Relaxed structures: LuB2

Biaxial strain was applied to LuB2 in the (0001) plane. Positive strain is tensile. The atoms and the rest of the lattice relaxed, so that the only stress is the imposed one.

LuB2 (P6/mmm), relaxed in r2SCAN (VASP):
{"group": "P6/mmm", "cell": {"a": 3.236, "c": 3.7}, "sites": [["B", "2d", "1/3", "2/3", 0.5], ["Lu", "1a", 0, 0, 0]]}

LuB2 (P6/mmm), -0.5% biaxial strain in the (0001) plane, relaxed in r2SCAN (VASP):
{"group": "P6/mmm", "cell": {"a": 3.22, "c": 3.707}, "sites": [["B", "2d", "1/3", "2/3", 0.5], ["Lu", "1a", 0, 0, 0]]}

LuB2 (P6/mmm), -0.5% biaxial strain in the (0001) plane, relaxed in PBEsol (VASP):
{"group": "P6/mmm", "cell": {"a": 3.2, "c": 3.663}, "sites": [["B", "2d", "1/3", "2/3", 0.5], ["Lu", "1a", 0, 0, 0]]}

LuB2 (P6/mmm), -1% biaxial strain in the (0001) plane, relaxed in r2SCAN (VASP):
{"group": "P6/mmm", "cell": {"a": 3.204, "c": 3.714}, "sites": [["B", "2d", "1/3", "2/3", 0.5], ["Lu", "1a", 0, 0, 0]]}

LuB2 (P6/mmm), -1% biaxial strain in the (0001) plane, relaxed in PBEsol (VASP):
{"group": "P6/mmm", "cell": {"a": 3.184, "c": 3.672}, "sites": [["B", "2d", "1/3", "2/3", 0.5], ["Lu", "1a", 0, 0, 0]]}

LuB2 (P6/mmm), -1.5% biaxial strain in the (0001) plane, relaxed in r2SCAN (VASP):
{"group": "P6/mmm", "cell": {"a": 3.188, "c": 3.723}, "sites": [["B", "2d", "1/3", "2/3", 0.5], ["Lu", "1a", 0, 0, 0]]}

LuB2 (P6/mmm), -1.5% biaxial strain in the (0001) plane, relaxed in PBEsol (VASP):
{"group": "P6/mmm", "cell": {"a": 3.168, "c": 3.682}, "sites": [["B", "2d", "1/3", "2/3", 0.5], ["Lu", "1a", 0, 0, 0]]}

LuB2 (P6/mmm), -1.5% biaxial strain in the (0001) plane, other dimensions held, relaxed in r2SCAN (VASP):
{"group": "P6/mmm", "cell": {"a": 3.188, "c": 3.7}, "sites": [["B", "2d", "1/3", "2/3", 0.5], ["Lu", "1a", 0, 0, 0]]}

LuB2 (P6/mmm), -1.5% biaxial strain in the (0001) plane, other dimensions held, relaxed in PBEsol (VASP):
{"group": "P6/mmm", "cell": {"a": 3.168, "c": 3.655}, "sites": [["B", "2d", "1/3", "2/3", 0.5], ["Lu", "1a", 0, 0, 0]]}
